Relaxed structures: BaZrFe4P4

Biaxial strain was applied to BaZrFe4P4 in the (100) plane. Positive strain is tensile. Indices refer to the conventional cell of the ordered crystal (C2/m). On the tetragonal axes of the simpler crystal in which Zr and Ba aren't told apart, (100) is of the type {001}. The atoms and the rest of the lattice relaxed, so that the only stress is the imposed one.

BaZrFe4P4 (C2/m), -1.6% biaxial strain in the (100) plane, relaxed in PBE (GPAW):
{"group": "C2/m", "cell": {"a": 11.173, "b": 3.785, "c": 7.66, "beta": 108.83}, "sites": [["Ba", "2a", 0, 0, 0], ["Fe", "4i", 0.2465, 0, 0.3788], ["Fe", "4i", 0.2469, 0.5, 0.1296], ["P", "4i", 0.1378, 0.5, 0.3348], ["P", "4i", 0.1506, 0.5, 0.8178], ["Zr", "2c", 0, 0, 0.5]]}

BaZrFe4P4 (C2/m), -0.8% biaxial strain in the (100) plane, relaxed in PBE (GPAW):
{"group": "C2/m", "cell": {"a": 10.877, "b": 3.816, "c": 7.723, "beta": 110.13}, "sites": [["Ba", "2a", 0, 0, 0], ["Fe", "4i", 0.2495, 0, 0.3803], ["Fe", "4i", 0.2497, 0.5, 0.1311], ["P", "4i", 0.1367, 0.5, 0.3302], ["P", "4i", 0.1454, 0.5, 0.8142], ["Zr", "2c", 0, 0, 0.5]]}

BaZrFe4P4 (C2/m), +0.8% biaxial strain in the (100) plane, relaxed in PBE (GPAW):
{"group": "C2/m", "cell": {"a": 10.563, "b": 3.878, "c": 7.847, "beta": 111.35}, "sites": [["Ba", "2a", 0, 0, 0], ["Fe", "4i", 0.2475, 0, 0.8665], ["Fe", "4i", 0.2482, 0.5, 0.618], ["P", "4i", 0.1348, 0.5, 0.3271], ["P", "4i", 0.1403, 0.5, 0.8106], ["Zr", "2c", 0, 0, 0.5]]}

BaZrFe4P4 (C2/m), +1.6% biaxial strain in the (100) plane, relaxed in PBE (GPAW):
{"group": "C2/m", "cell": {"a": 10.478, "b": 3.908, "c": 7.909, "beta": 111.74}, "sites": [["Ba", "2a", 0, 0, 0], ["Fe", "4i", 0.2464, 0, 0.8651], ["Fe", "4i", 0.2476, 0.5, 0.6174], ["P", "4i", 0.1346, 0.5, 0.3264], ["P", "4i", 0.1389, 0.5, 0.8095], ["Zr", "2c", 0, 0, 0.5]]}

BaZrFe4P4 (C2/m), +1.6% biaxial strain in the (100) plane, other dimensions held, relaxed in PBE (GPAW):
{"group": "C2/m", "cell": {"a": 10.686, "b": 3.908, "c": 7.909, "beta": 111.22}, "sites": [["Ba", "2a", 0, 0, 0], ["Fe", "4i", 0.2471, 0, 0.8658], ["Fe", "4i", 0.2481, 0.5, 0.6179], ["P", "4i", 0.137, 0.5, 0.328], ["P", "4i", 0.1424, 0.5, 0.8119], ["Zr", "2c", 0, 0, 0.5]]}
